Relaxed structures: MgY5Sc4

Films of MgY5Sc4 were cut with (110) or (101) faces. Each has the bulk's composition, and bare surfaces. Indices refer to the conventional cell of the ordered crystal (P4/mmm). On the tetragonal axes of the simpler crystal in which Mg and Sc aren't told apart, (110) is of the type {110} and (101) is of the type {501}. The in-plane lattice was held at the bulk's, and all atoms relaxed.

The (101) surface of MgY5Sc4 (P4/mmm), 10.2 Å film, relaxed in PBEsol:
30
Lattice="23.1037 0 0 0 3.4439 0 0 0 22.5348" pbc="T T F"
Sc 1.667 1.722 6.636
Y 14.221 0 6.751
Sc 6.742 1.722 7.278
Y 17.921 0 7.548
Mg 11.292 1.722 7.49
Y 22.136 0 7.774
Y 4.023 0 8.313
Y 8.853 0 9.098
Sc 15.559 1.722 9.081
Sc 1.343 1.722 9.599
Sc 19.89 1.722 9.586
Y 12.889 0 9.867
Sc 6.227 1.722 10.293
Y 17.535 0 10.963
Y 22.077 0 11.267
Mg 10.525 1.722 11.267
Y 3.515 0 11.571
Sc 14.823 1.722 12.242
Y 8.162 0 12.667
Sc 1.16 1.722 12.949
Sc 19.708 1.722 12.936
Y 12.197 0 13.437
Sc 5.492 1.722 13.454
Y 17.027 0 14.222
Y 22.018 0 14.761
Y 3.129 0 14.987
Mg 9.758 1.722 15.045
Sc 14.308 1.722 15.257
Y 6.829 0 15.784
Sc 19.383 1.722 15.899
